Relaxed structures: WMn2Ga

Films of WMn2Ga with (110) faces were cut to different thicknesses. Each has the bulk's composition, and bare surfaces. The in-plane lattice was held at the bulk's, and all atoms relaxed.

WMn2Ga (P4/mmm), spin-polarized, relaxed in r2SCAN (doubtful):
{"group": "P4/mmm", "cell": {"a": 3.14, "c": 5.805}, "sites": [["Ga", "1d", 0.5, 0.5, 0.5], ["Mn", "2g", 0, 0, 0.2464], ["W", "1c", 0.5, 0.5, 0]]}

The (110) surface of WMn2Ga (P4/mmm), 4.2 Å film, spin-polarized, relaxed in PBEsol:
8
Lattice="5.6557 0 0 0 4.2069 0 0 0 15.1026" pbc="T T F"
Ga 2.828 0 6.121
W 0 0 6.458
Mn 1.429 2.103 6.712
Mn 4.226 2.103 6.712
Mn 1.429 0 8.39
Mn 4.226 0 8.39
W 0 2.103 8.645
Ga 2.828 2.103 8.982

The (110) surface of WMn2Ga (P4/mmm), 4.2 Å film, spin-polarized, relaxed in r2SCAN (doubtful):
8
Lattice="5.8066 0 0 0 4.44 0 0 0 15.1026" pbc="T T F"
Ga 2.903 0 6.189
W 0 0 6.464
Mn 1.41 2.22 6.534
Mn 4.397 2.22 6.534
Mn 1.41 0 8.569
Mn 4.397 0 8.569
W 0 2.22 8.639
Ga 2.903 2.22 8.913

The (110) surface of WMn2Ga (P4/mmm), 6.3 Å film, spin-polarized, relaxed in PBEsol:
12
Lattice="5.6557 0 0 0 4.2069 0 0 0 17.2052" pbc="T T F"
Ga 2.828 0 6.152
W 0 0 6.502
Mn 1.41 2.103 6.592
Mn 4.246 2.103 6.592
Mn 1.393 0 8.603
Mn 4.263 0 8.603
W 0 2.103 8.603
Ga 2.828 2.103 8.603
Mn 1.41 2.103 10.613
Mn 4.246 2.103 10.613
W 0 0 10.703
Ga 2.828 0 11.054

The (110) surface of WMn2Ga (P4/mmm), 6.3 Å film, spin-polarized, relaxed in r2SCAN (doubtful):
12
Lattice="5.8066 0 0 0 4.44 0 0 0 17.2052" pbc="T T F"
Ga 2.903 0 6.201
W 0 0 6.426
Mn 1.407 2.22 6.392
Mn 4.4 2.22 6.392
Mn 1.381 0 8.603
Mn 4.426 0 8.603
W 0 2.22 8.603
Ga 2.903 2.22 8.603
W 0 0 10.78
Mn 1.407 2.22 10.813
Mn 4.4 2.22 10.813
Ga 2.903 0 11.004

The (110) surface of WMn2Ga (P4/mmm), 8.4 Å film, spin-polarized, relaxed in PBEsol:
16
Lattice="5.6557 0 0 0 4.2069 0 0 0 19.3078" pbc="T T F"
Ga 2.828 0 6.123
W 0 0 6.45
Mn 1.432 2.103 6.628
Mn 4.224 2.103 6.628
Mn 1.398 0 8.442
Mn 4.258 0 8.442
W 0 2.103 8.621
Ga 2.828 2.103 8.71
Ga 2.828 0 10.598
W 0 0 10.687
Mn 1.398 2.103 10.866
Mn 4.258 2.103 10.866
Mn 1.432 0 12.68
Mn 4.224 0 12.68
W 0 2.103 12.857
Ga 2.828 2.103 13.185

The (110) surface of WMn2Ga (P4/mmm), 8.4 Å film, spin-polarized, relaxed in r2SCAN (doubtful):
16
Lattice="5.8066 0 0 0 4.44 0 0 0 19.3078" pbc="T T F"
Ga 2.903 0 6.08
W 0 0 6.341
Mn 1.424 2.22 6.402
Mn 4.382 2.22 6.402
Mn 1.421 0 8.438
Mn 4.386 0 8.438
W 0 2.22 8.588
Ga 2.903 2.22 8.635
W 0 0 10.72
Ga 2.903 0 10.673
Mn 1.421 2.22 10.87
Mn 4.386 2.22 10.87
Mn 1.424 0 12.906
Mn 4.382 0 12.906
W 0 2.22 12.967
Ga 2.903 2.22 13.228
